Relaxed structures: Ba3SrNb2O9

A uniaxial stress strained Ba3SrNb2O9 along [1-100]. Positive strain is tensile. The atoms and the rest of the lattice relaxed, so that the only stress is the imposed one.

Ba3SrNb2O9 (P63/mmc), unstable to distortion according to a learned potential, relaxed in PBEsol (VASP):
{"group": "P6_3/mmc", "cell": {"a": 5.988, "c": 15.864}, "sites": [["Ba", "2b", 0, 0, 0.25], ["Ba", "4f", "1/3", "2/3", 0.626], ["Nb", "4f", "1/3", "2/3", 0.1564], ["O", "6h", 0.0327, 0.5163, 0.25], ["O", "12k", 0.172, 0.3441, 0.1029], ["Sr", "2a", 0, 0, 0]]}

Ba3SrNb2O9 (P63/mmc), -1.5% uniaxial strain along [1-100], relaxed in PBEsol (VASP):
{"group": "Cmcm", "cell": {"a": 6.014, "b": 10.216, "c": 15.947}, "sites": [["Ba", "4c", 0, 0.002, 0.75], ["Ba", "8f", 0, 0.3313, 0.1263], ["Nb", "8f", 0, 0.3343, 0.6568], ["O", "4c", 0, 0.4858, 0.75], ["O", "8f", 0, 0.171, 0.6039], ["O", "8g", 0.2244, 0.258, 0.75], ["O", "16h", 0.2416, 0.415, 0.6032], ["Sr", "4a", 0, 0, 0]]}

Ba3SrNb2O9 (P63/mmc), -0.75% uniaxial strain along [1-100], relaxed in PBEsol (VASP):
{"group": "Cmcm", "cell": {"a": 6.0, "b": 10.294, "c": 15.908}, "sites": [["Ba", "4c", 0, 0.0013, 0.75], ["Ba", "8f", 0, 0.3322, 0.1262], ["Nb", "8f", 0, 0.334, 0.6566], ["O", "4c", 0, 0.4849, 0.75], ["O", "8f", 0, 0.1718, 0.6032], ["O", "8g", 0.2248, 0.2582, 0.75], ["O", "16h", 0.2418, 0.4148, 0.6032], ["Sr", "4a", 0, 0, 0]]}

Ba3SrNb2O9 (P63/mmc), +0.75% uniaxial strain along [1-100], relaxed in PBEsol (VASP):
{"group": "Cmcm", "cell": {"a": 5.974, "b": 10.449, "c": 15.831}, "sites": [["Ba", "4c", 0, 0.0012, 0.75], ["Ba", "8f", 0, 0.3343, 0.6261], ["Nb", "8f", 0, 0.333, 0.1562], ["O", "4c", 0, 0.4829, 0.25], ["O", "8f", 0, 0.1728, 0.1024], ["O", "8g", 0.2259, 0.2586, 0.25], ["O", "16h", 0.2422, 0.4139, 0.103], ["Sr", "4a", 0, 0, 0]]}

Ba3SrNb2O9 (P63/mmc), +1.5% uniaxial strain along [1-100], relaxed in PBEsol (VASP):
{"group": "Cmcm", "cell": {"a": 5.961, "b": 10.527, "c": 15.793}, "sites": [["Ba", "4c", 0, 0.003, 0.75], ["Ba", "8f", 0, 0.3355, 0.626], ["Nb", "8f", 0, 0.3325, 0.156], ["O", "4c", 0, 0.4818, 0.25], ["O", "8f", 0, 0.1732, 0.1021], ["O", "8g", 0.2266, 0.2589, 0.25], ["O", "16h", 0.2422, 0.4133, 0.1028], ["Sr", "4a", 0, 0, 0]]}

Ba3SrNb2O9 (P63/mmc), +1.5% uniaxial strain along [1-100], other dimensions held, relaxed in PBEsol (VASP):
{"group": "Cmcm", "cell": {"a": 5.988, "b": 10.527, "c": 15.864}, "sites": [["Ba", "4c", 0, 0.0027, 0.75], ["Ba", "8f", 0, 0.335, 0.6268], ["Nb", "8f", 0, 0.3325, 0.1561], ["O", "4c", 0, 0.4816, 0.25], ["O", "8f", 0, 0.1729, 0.1028], ["O", "8g", 0.2259, 0.2589, 0.25], ["O", "16h", 0.2417, 0.4129, 0.1029], ["Sr", "4a", 0, 0, 0]]}
